Relaxed structures: Nb2VRh

In Nb2VRh, one V atom in 8 was replaced by Zr, Mo or W. All runs used one cell of 32 atoms, in which the atoms and the lattice relaxed.

Nb2VRh (P42/mmc), relaxed in r2SCAN:
{"group": "P4_2/mmc", "cell": {"a": 5.049, "c": 4.997}, "sites": [["Nb", "4j", 0, 0.2528, 0.5], ["Rh", "2c", 0, 0.5, 0], ["V", "2f", 0.5, 0.5, 0.25]]}

Nb2VRh (P42/mmc), relaxed in PBEsol:
{"group": "P4_2/mmc", "cell": {"a": 5.017, "c": 4.954}, "sites": [["Nb", "4j", 0, 0.2528, 0.5], ["Rh", "2c", 0, 0.5, 0], ["V", "2f", 0.5, 0.5, 0.25]]}

Nb2VRh (P42/mmc), relaxed in HSE06:
{"group": "P4_2/mmc", "cell": {"a": 5.031, "c": 4.963}, "sites": [["Nb", "4j", 0, 0.2522, 0.5], ["Rh", "2c", 0, 0.5, 0], ["V", "2f", 0.5, 0.5, 0.25]]}

Zr substituting for V in Nb2VRh (P42/mmc), 1 in 8, relaxed in r2SCAN:
{"group": "I-4m2", "cell": {"a": 10.149, "c": 10.049}, "sites": [["Nb", "16j", 0.1234, 0.2502, 0.3757], ["Nb", "16j", 0.1245, 0.2454, 0.8757], ["Rh", "8i", 0, 0.2441, 0.6246], ["Rh", "8i", 0, 0.2501, 0.1257], ["V", "2a", 0, 0, 0], ["V", "2b", 0, 0, 0.5], ["V", "2c", 0, 0.5, 0.25], ["V", "4e", 0, 0, 0.2504], ["V", "4f", 0, 0.5, 0.015], ["Zr", "2d", 0, 0.5, 0.75]]}

Zr substituting for V in Nb2VRh (P42/mmc), 1 in 8, relaxed in PBEsol:
{"group": "I-4m2", "cell": {"a": 10.083, "c": 9.959}, "sites": [["Nb", "16j", 0.1234, 0.2503, 0.3757], ["Nb", "16j", 0.1245, 0.2454, 0.8757], ["Rh", "8i", 0, 0.2444, 0.6246], ["Rh", "8i", 0, 0.2502, 0.1257], ["V", "2a", 0, 0, 0], ["V", "2b", 0, 0, 0.5], ["V", "2c", 0, 0.5, 0.25], ["V", "4e", 0, 0, 0.2501], ["V", "4f", 0, 0.5, 0.0147], ["Zr", "2d", 0, 0.5, 0.75]]}

Zr substituting for V in Nb2VRh (P42/mmc), 1 in 8, relaxed in HSE06:
{"group": "I-4m2", "cell": {"a": 10.11, "c": 9.985}, "sites": [["Nb", "16j", 0.1238, 0.2498, 0.3758], ["Nb", "16j", 0.1246, 0.2455, 0.8756], ["Rh", "8i", 0, 0.2436, 0.6247], ["Rh", "8i", 0, 0.2498, 0.1257], ["V", "2a", 0, 0, 0], ["V", "2b", 0, 0, 0.5], ["V", "2c", 0, 0.5, 0.25], ["V", "4e", 0, 0, 0.2505], ["V", "4f", 0, 0.5, 0.0164], ["Zr", "2d", 0, 0.5, 0.75]]}

Mo substituting for V in Nb2VRh (P42/mmc), 1 in 8, relaxed in r2SCAN:
{"group": "I-4m2", "cell": {"a": 10.111, "c": 10.005}, "sites": [["Mo", "2d", 0, 0.5, 0.75], ["Nb", "16j", 0.1236, 0.2501, 0.3747], ["Nb", "16j", 0.124, 0.2496, 0.8749], ["Rh", "8i", 0, 0.2469, 0.623], ["Rh", "8i", 0, 0.2506, 0.1243], ["V", "2a", 0, 0, 0], ["V", "2b", 0, 0, 0.5], ["V", "2c", 0, 0.5, 0.25], ["V", "4e", 0, 0, 0.2496], ["V", "4f", 0, 0.5, 0.0006]]}

Mo substituting for V in Nb2VRh (P42/mmc), 1 in 8, relaxed in PBEsol:
{"group": "I-4m2", "cell": {"a": 10.044, "c": 9.921}, "sites": [["Mo", "2d", 0, 0.5, 0.75], ["Nb", "16j", 0.1236, 0.2501, 0.3747], ["Nb", "16j", 0.124, 0.2495, 0.875], ["Rh", "8i", 0, 0.2473, 0.6233], ["Rh", "8i", 0, 0.2507, 0.1244], ["V", "2a", 0, 0, 0], ["V", "2b", 0, 0, 0.5], ["V", "2c", 0, 0.5, 0.25], ["V", "4e", 0, 0, 0.2496], ["V", "4f", 0, 0.5, 0.001]]}

Mo substituting for V in Nb2VRh (P42/mmc), 1 in 8, relaxed in HSE06:
{"group": "I-4m2", "cell": {"a": 10.072, "c": 9.942}, "sites": [["Mo", "2d", 0, 0.5, 0.75], ["Nb", "16j", 0.1238, 0.2497, 0.3748], ["Nb", "16j", 0.1242, 0.25, 0.8747], ["Rh", "8i", 0, 0.2468, 0.6227], ["Rh", "8i", 0, 0.2507, 0.1244], ["V", "2a", 0, 0, 0], ["V", "2b", 0, 0, 0.5], ["V", "2c", 0, 0.5, 0.25], ["V", "4e", 0, 0, 0.2494], ["V", "4f", 0, 0.5, 0.0021]]}

W substituting for V in Nb2VRh (P42/mmc), 1 in 8, relaxed in r2SCAN:
{"group": "I-4m2", "cell": {"a": 10.106, "c": 10.015}, "sites": [["Nb", "16j", 0.1236, 0.2496, 0.3748], ["Nb", "16j", 0.1239, 0.2497, 0.875], ["Rh", "8i", 0, 0.2485, 0.6237], ["Rh", "8i", 0, 0.2506, 0.1247], ["V", "2a", 0, 0, 0], ["V", "2b", 0, 0, 0.5], ["V", "2c", 0, 0.5, 0.25], ["V", "4e", 0, 0, 0.2497], ["V", "4f", 0, 0.5, 0.0031], ["W", "2d", 0, 0.5, 0.75]]}

W substituting for V in Nb2VRh (P42/mmc), 1 in 8, relaxed in PBEsol:
{"group": "I-4m2", "cell": {"a": 10.041, "c": 9.931}, "sites": [["Nb", "16j", 0.1236, 0.2496, 0.3748], ["Nb", "16j", 0.1239, 0.2496, 0.8751], ["Rh", "8i", 0, 0.2486, 0.6237], ["Rh", "8i", 0, 0.2506, 0.1248], ["V", "2a", 0, 0, 0], ["V", "2b", 0, 0, 0.5], ["V", "2c", 0, 0.5, 0.25], ["V", "4e", 0, 0, 0.2497], ["V", "4f", 0, 0.5, 0.0036], ["W", "2d", 0, 0.5, 0.75]]}

W substituting for V in Nb2VRh (P42/mmc), 1 in 8, relaxed in HSE06:
{"group": "I-4m2", "cell": {"a": 10.068, "c": 9.953}, "sites": [["Nb", "16j", 0.1239, 0.2493, 0.375], ["Nb", "16j", 0.124, 0.25, 0.8749], ["Rh", "8i", 0, 0.2481, 0.6235], ["Rh", "8i", 0, 0.2508, 0.1249], ["V", "2a", 0, 0, 0], ["V", "2b", 0, 0, 0.5], ["V", "2c", 0, 0.5, 0.25], ["V", "4e", 0, 0, 0.2495], ["V", "4f", 0, 0.5, 0.0049], ["W", "2d", 0, 0.5, 0.75]]}
